Relaxed structures: ZnTiO3

In ZnTiO3, one Zn atom in 8 was replaced by Ag, Cd or Hg. All runs used one cell of 40 atoms, in which the atoms and the lattice relaxed.

ZnTiO3 (R-3), relaxed in r2SCAN+D3(BJ)-ATM:
{"group": "R-3", "cell": {"a": 5.062, "c": 13.83}, "sites": [["O", "18f", 0.0166, 0.6464, 0.9208], ["Ti", "6c", 0, 0, 0.3542], ["Zn", "6c", 0, 0, 0.1395]]}

Ag substituting for Zn in ZnTiO3 (R-3), 1 in 8, spin-polarized, relaxed in r2SCAN:
{"group": "R3", "cell": {"a": 10.186, "c": 13.991}, "sites": [["Ag", "3a", 0, 0, 0.8565], ["O", "9b", 0.005, 0.8444, 0.7403], ["O", "9b", 0.0074, 0.3232, 0.0818], ["O", "9b", 0.0075, 0.8236, 0.0781], ["O", "9b", 0.018, 0.1737, 0.5864], ["O", "9b", 0.0187, 0.6731, 0.5867], ["O", "9b", 0.1446, 0.469, 0.5906], ["O", "9b", 0.1568, 0.0094, 0.2555], ["O", "9b", 0.1749, 0.1548, 0.4126], ["Ti", "3a", 0, 0, 0.3537], ["Ti", "3a", 0, 0, 0.643], ["Ti", "9b", 0.165, 0.335, 0.6875], ["Ti", "9b", 0.1666, 0.8304, 0.981], ["Zn", "3a", 0, 0, 0.1395], ["Zn", "9b", 0.0013, 0.5001, 0.8618], ["Zn", "9b", 0.0035, 0.5025, 0.14]]}

Ag substituting for Zn in ZnTiO3 (R-3), 1 in 8, spin-polarized, relaxed in PBEsol:
{"group": "R3", "cell": {"a": 10.161, "c": 13.934}, "sites": [["Ag", "3a", 0, 0, 0.8561], ["O", "9b", 0.0047, 0.8444, 0.7404], ["O", "9b", 0.0077, 0.3233, 0.0818], ["O", "9b", 0.0077, 0.8236, 0.0783], ["O", "9b", 0.0181, 0.1741, 0.5864], ["O", "9b", 0.0187, 0.6736, 0.5868], ["O", "9b", 0.1456, 0.47, 0.5905], ["O", "9b", 0.1569, 0.0095, 0.2554], ["O", "9b", 0.175, 0.1548, 0.4127], ["Ti", "3a", 0, 0, 0.3534], ["Ti", "3a", 0, 0, 0.6433], ["Ti", "9b", 0.1651, 0.335, 0.6873], ["Ti", "9b", 0.1665, 0.8306, 0.9812], ["Zn", "3a", 0, 0, 0.1394], ["Zn", "9b", 0.0014, 0.5002, 0.8618], ["Zn", "9b", 0.0037, 0.5025, 0.1399]]}

Ag substituting for Zn in ZnTiO3 (R-3), 1 in 8, spin-polarized, relaxed in r2SCAN+D3(BJ)-ATM:
{"group": "R3", "cell": {"a": 10.167, "c": 13.946}, "sites": [["Ag", "3a", 0, 0, 0.8567], ["O", "9b", 0.0048, 0.8443, 0.7405], ["O", "9b", 0.0076, 0.3232, 0.0819], ["O", "9b", 0.0077, 0.8238, 0.0782], ["O", "9b", 0.0179, 0.1738, 0.5863], ["O", "9b", 0.0188, 0.6733, 0.5866], ["O", "9b", 0.1447, 0.469, 0.5903], ["O", "9b", 0.1567, 0.0093, 0.2554], ["O", "9b", 0.175, 0.1549, 0.4128], ["Ti", "3a", 0, 0, 0.3537], ["Ti", "3a", 0, 0, 0.6431], ["Ti", "9b", 0.1651, 0.3349, 0.6875], ["Ti", "9b", 0.1666, 0.8305, 0.981], ["Zn", "3a", 0, 0, 0.1397], ["Zn", "9b", 0.0013, 0.5002, 0.8617], ["Zn", "9b", 0.0036, 0.5024, 0.14]]}

Cd substituting for Zn in ZnTiO3 (R-3), 1 in 8, relaxed in r2SCAN:
{"group": "R3", "cell": {"a": 10.195, "c": 13.987}, "sites": [["Cd", "3a", 0, 0, 0.8629], ["O", "9b", 0.0063, 0.8459, 0.741], ["O", "9b", 0.0073, 0.8241, 0.0772], ["O", "9b", 0.0077, 0.3231, 0.0816], ["O", "9b", 0.0176, 0.1732, 0.5865], ["O", "9b", 0.0192, 0.6727, 0.5862], ["O", "9b", 0.142, 0.4666, 0.5895], ["O", "9b", 0.1562, 0.0089, 0.2555], ["O", "9b", 0.1749, 0.1548, 0.4125], ["Ti", "3a", 0, 0, 0.3536], ["Ti", "3a", 0, 0, 0.6434], ["Ti", "9b", 0.1645, 0.3334, 0.6878], ["Ti", "9b", 0.1672, 0.8304, 0.9809], ["Zn", "3a", 0, 0, 0.1398], ["Zn", "9b", 0.0009, 0.5, 0.862], ["Zn", "9b", 0.0041, 0.5026, 0.1393]]}

Cd substituting for Zn in ZnTiO3 (R-3), 1 in 8, relaxed in PBEsol:
{"group": "R3", "cell": {"a": 10.172, "c": 13.934}, "sites": [["Cd", "3a", 0, 0, 0.8631], ["O", "9b", 0.0059, 0.8458, 0.7409], ["O", "9b", 0.0074, 0.8241, 0.0774], ["O", "9b", 0.0079, 0.323, 0.0815], ["O", "9b", 0.0176, 0.1734, 0.5865], ["O", "9b", 0.0193, 0.673, 0.5863], ["O", "9b", 0.1423, 0.4667, 0.5893], ["O", "9b", 0.1561, 0.0089, 0.2554], ["O", "9b", 0.175, 0.1549, 0.4126], ["Ti", "3a", 0, 0, 0.3535], ["Ti", "3a", 0, 0, 0.6436], ["Ti", "9b", 0, 0.4979, 0.3543], ["Ti", "9b", 0.1671, 0.8305, 0.9811], ["Zn", "3a", 0, 0, 0.1397], ["Zn", "9b", 0.001, 0.5002, 0.8621], ["Zn", "9b", 0.004, 0.5024, 0.1392]]}

Cd substituting for Zn in ZnTiO3 (R-3), 1 in 8, relaxed in r2SCAN+D3(BJ)-ATM:
{"group": "R3", "cell": {"a": 10.177, "c": 13.94}, "sites": [["Cd", "3a", 0, 0, 0.8632], ["O", "9b", 0.0061, 0.8458, 0.7411], ["O", "9b", 0.0074, 0.8243, 0.0773], ["O", "9b", 0.0078, 0.3231, 0.0816], ["O", "9b", 0.0176, 0.1732, 0.5864], ["O", "9b", 0.0193, 0.6728, 0.5861], ["O", "9b", 0.1419, 0.4664, 0.5892], ["O", "9b", 0.156, 0.0087, 0.2554], ["O", "9b", 0.175, 0.1549, 0.4127], ["Ti", "3a", 0, 0, 0.3537], ["Ti", "3a", 0, 0, 0.6434], ["Ti", "9b", 0, 0.4979, 0.3545], ["Ti", "9b", 0.1673, 0.8305, 0.9809], ["Zn", "3a", 0, 0, 0.14], ["Zn", "9b", 0.0009, 0.5001, 0.8619], ["Zn", "9b", 0.004, 0.5025, 0.1394]]}

Cd substituting for Zn in ZnTiO3 (R-3), 1 in 8, relaxed in HSE06:
{"group": "R3", "cell": {"a": 10.184, "c": 14.031}, "sites": [["Cd", "3a", 0, 0, 0.8631], ["O", "9b", 0.0069, 0.8229, 0.0765], ["O", "9b", 0.0072, 0.3219, 0.0807], ["O", "9b", 0.0076, 0.847, 0.7403], ["O", "9b", 0.0185, 0.1729, 0.5873], ["O", "9b", 0.0199, 0.6723, 0.5872], ["O", "9b", 0.1419, 0.4669, 0.5903], ["O", "9b", 0.1567, 0.0101, 0.2563], ["O", "9b", 0.1745, 0.1537, 0.4117], ["Ti", "3a", 0, 0, 0.3527], ["Ti", "3a", 0, 0, 0.6442], ["Ti", "9b", 0.1647, 0.3334, 0.6869], ["Ti", "9b", 0.1671, 0.8308, 0.9818], ["Zn", "3a", 0, 0, 0.139], ["Zn", "9b", 0.0009, 0.4999, 0.863], ["Zn", "9b", 0.0041, 0.5026, 0.1383]]}

Cd substituting for Zn in ZnTiO3 (R-3), 1 in 8, relaxed in HISS:
{"group": "R3", "cell": {"a": 10.142, "c": 13.956}, "sites": [["Cd", "3a", 0, 0, 0.8633], ["O", "9b", 0.007, 0.8233, 0.0764], ["O", "9b", 0.0072, 0.3219, 0.0803], ["O", "9b", 0.0074, 0.847, 0.7403], ["O", "9b", 0.0183, 0.1729, 0.5874], ["O", "9b", 0.0199, 0.6724, 0.5875], ["O", "9b", 0.1421, 0.467, 0.5902], ["O", "9b", 0.1566, 0.0097, 0.2565], ["O", "9b", 0.1745, 0.1539, 0.4117], ["Ti", "3a", 0, 0, 0.3522], ["Ti", "3a", 0, 0, 0.6446], ["Ti", "9b", 0, 0.4985, 0.3528], ["Ti", "9b", 0.1675, 0.8314, 0.9825], ["Zn", "3a", 0, 0, 0.1384], ["Zn", "9b", 0.0009, 0.5001, 0.8639], ["Zn", "9b", 0.0041, 0.5023, 0.1375]]}

Hg substituting for Zn in ZnTiO3 (R-3), 1 in 8, relaxed in r2SCAN:
{"group": "R3", "cell": {"a": 10.219, "c": 13.989}, "sites": [["Hg", "3a", 0, 0, 0.8724], ["O", "9b", 0.0061, 0.8446, 0.7404], ["O", "9b", 0.0067, 0.8248, 0.0753], ["O", "9b", 0.0086, 0.3233, 0.0819], ["O", "9b", 0.0171, 0.172, 0.5871], ["O", "9b", 0.0185, 0.6725, 0.5856], ["O", "9b", 0.1352, 0.4599, 0.5881], ["O", "9b", 0.1553, 0.0088, 0.2555], ["O", "9b", 0.1749, 0.1549, 0.4122], ["Ti", "3a", 0, 0, 0.3532], ["Ti", "3a", 0, 0, 0.6451], ["Ti", "9b", 0.0011, 0.4973, 0.3547], ["Ti", "9b", 0.1664, 0.8282, 0.9811], ["Zn", "3a", 0, 0, 0.1394], ["Zn", "9b", 0.0006, 0.4986, 0.8625], ["Zn", "9b", 0.0039, 0.5027, 0.1391]]}

Hg substituting for Zn in ZnTiO3 (R-3), 1 in 8, relaxed in PBEsol:
{"group": "R3", "cell": {"a": 10.195, "c": 13.936}, "sites": [["Hg", "3a", 0, 0, 0.8721], ["O", "9b", 0.0057, 0.8445, 0.7403], ["O", "9b", 0.0069, 0.8247, 0.0756], ["O", "9b", 0.0088, 0.3233, 0.0818], ["O", "9b", 0.0171, 0.1723, 0.587], ["O", "9b", 0.0186, 0.673, 0.5858], ["O", "9b", 0.1356, 0.4601, 0.5878], ["O", "9b", 0.1554, 0.0088, 0.2554], ["O", "9b", 0.1749, 0.155, 0.4124], ["Ti", "3a", 0, 0, 0.3531], ["Ti", "3a", 0, 0, 0.6452], ["Ti", "9b", 0.0012, 0.4977, 0.3545], ["Ti", "9b", 0.1664, 0.8284, 0.9813], ["Zn", "3a", 0, 0, 0.1392], ["Zn", "9b", 0.0007, 0.499, 0.8625], ["Zn", "9b", 0.004, 0.5025, 0.139]]}

Hg substituting for Zn in ZnTiO3 (R-3), 1 in 8, relaxed in r2SCAN+D3(BJ)-ATM:
{"group": "R3", "cell": {"a": 10.201, "c": 13.94}, "sites": [["Hg", "3a", 0, 0, 0.8729], ["O", "9b", 0.006, 0.8445, 0.7406], ["O", "9b", 0.0069, 0.825, 0.0754], ["O", "9b", 0.0088, 0.3233, 0.0818], ["O", "9b", 0.017, 0.1721, 0.587], ["O", "9b", 0.0186, 0.6727, 0.5856], ["O", "9b", 0.135, 0.4596, 0.5877], ["O", "9b", 0.1552, 0.0086, 0.2554], ["O", "9b", 0.175, 0.155, 0.4124], ["Ti", "3a", 0, 0, 0.3534], ["Ti", "3a", 0, 0, 0.6452], ["Ti", "9b", 0.0013, 0.4976, 0.3546], ["Ti", "9b", 0.1666, 0.8284, 0.9811], ["Zn", "3a", 0, 0, 0.1395], ["Zn", "9b", 0.0006, 0.4988, 0.8623], ["Zn", "9b", 0.004, 0.5025, 0.1391]]}

Hg substituting for Zn in ZnTiO3 (R-3), 1 in 8, relaxed in HSE06:
{"group": "R3", "cell": {"a": 10.206, "c": 14.039}, "sites": [["Hg", "3a", 0, 0, 0.8717], ["O", "9b", 0.0064, 0.8236, 0.0748], ["O", "9b", 0.0075, 0.8458, 0.7396], ["O", "9b", 0.008, 0.3221, 0.081], ["O", "9b", 0.018, 0.172, 0.5877], ["O", "9b", 0.0192, 0.6721, 0.5867], ["O", "9b", 0.1357, 0.4609, 0.589], ["O", "9b", 0.1559, 0.01, 0.2564], ["O", "9b", 0.1745, 0.1539, 0.4114], ["Ti", "3a", 0, 0, 0.3523], ["Ti", "3a", 0, 0, 0.6456], ["Ti", "9b", 0.001, 0.4976, 0.3537], ["Ti", "9b", 0.1664, 0.8287, 0.982], ["Zn", "3a", 0, 0, 0.1386], ["Zn", "9b", 0.0006, 0.4985, 0.8635], ["Zn", "9b", 0.0039, 0.5026, 0.1382]]}

Hg substituting for Zn in ZnTiO3 (R-3), 1 in 8, relaxed in HISS:
{"group": "R3", "cell": {"a": 10.164, "c": 13.96}, "sites": [["Hg", "3a", 0, 0, 0.8724], ["O", "9b", 0.0065, 0.824, 0.0745], ["O", "9b", 0.0074, 0.8458, 0.7397], ["O", "9b", 0.0082, 0.3222, 0.0806], ["O", "9b", 0.0178, 0.172, 0.588], ["O", "9b", 0.0193, 0.6723, 0.587], ["O", "9b", 0.136, 0.4611, 0.5888], ["O", "9b", 0.1558, 0.0096, 0.2566], ["O", "9b", 0.1746, 0.1542, 0.4114], ["Ti", "3a", 0, 0, 0.3519], ["Ti", "3a", 0, 0, 0.6462], ["Ti", "9b", 0.0013, 0.4982, 0.3529], ["Ti", "9b", 0.1668, 0.8294, 0.9826], ["Zn", "3a", 0, 0, 0.1381], ["Zn", "9b", 0.0004, 0.4988, 0.8644], ["Zn", "9b", 0.0039, 0.5023, 0.1373]]}
